Relaxed structures: NbCo2Al

In NbCo2Al, every Nb atom was replaced by Ti or Ta. Each began in the structure of NbCo2Al, and the atoms and the lattice relaxed within its symmetry.

NbCo2Al (P4/mmm), relaxed in AM05 (SIESTA):
{"group": "P4/mmm", "cell": {"a": 2.769, "c": 6.503}, "sites": [["Al", "1b", 0, 0, 0.5], ["Co", "2h", 0.5, 0.5, 0.2732], ["Nb", "1a", 0, 0, 0]]}

TiCo2Al (P4/mmm), relaxed in PBEsol (VASP):
{"group": "P4/mmm", "cell": {"a": 2.922, "c": 5.607}, "sites": [["Al", "1b", 0, 0, 0.5], ["Co", "2h", 0.5, 0.5, 0.2483], ["Ti", "1a", 0, 0, 0]]}
